Relaxed structures: InGa2AlO6

One point defect at a time was put into InGa2AlO6: Ga vacancy (site 1 of 2); Al-on-Ga antisite (site 1 of 2); H interstitial. The perfect cell has 40 atoms. Its lattice was held, and the atoms relaxed.

A neutral H interstitial in InGa2AlO6 (R3), 40-atom cell, relaxed in PBEsol (VASP):
41
Lattice="-5.0688 2.9265 -4.5299 -5.0688 -2.9265 4.5299 0 5.853 4.5299" pbc="T T T"
Ga -5.045 2.924 -2.515
O -6.535 3.188 -1.177
O -4.526 1.543 -1.135
O -4.118 4.121 -1.14
In -7.515 1.502 -0.471
In -2.539 1.472 -0.521
In -5.067 5.872 -0.486
Ga -5.029 2.979 0.32
O -0.919 1.516 1.126
O -8.314 0.109 1.212
O -3.264 0.094 1.231
O -6.055 1.581 1.211
O -8.418 2.79 1.182
O -3.328 2.777 1.21
O -5.784 4.513 1.213
O -3.518 5.934 1.205
O -5.879 7.186 1.21
Ga -5.101 0.073 1.899
Ga -7.592 4.4 1.969
Ga -2.557 4.415 1.985
Al -2.53 1.472 2.434
Al -5.07 5.879 2.438
Al -7.602 1.479 2.461
O -1.968 3.003 3.346
O -9.098 4.585 3.316
O -6.512 0.207 3.354
O -4.144 1.138 3.362
O -7.04 3.009 3.37
O -4.003 4.652 3.369
O -6.671 5.582 3.376
O -1.576 5.587 3.364
O -4.49 -1.596 3.475
In -5.044 2.965 3.952
H -4.944 -1.973 4.288
Ga -7.584 4.4 4.836
Ga -2.52 4.402 4.842
Ga -5.071 0.144 4.884
O -5.852 1.63 5.692
O -3.521 2.97 5.694
O -5.837 4.276 5.74
Al -5.071 2.869 6.86
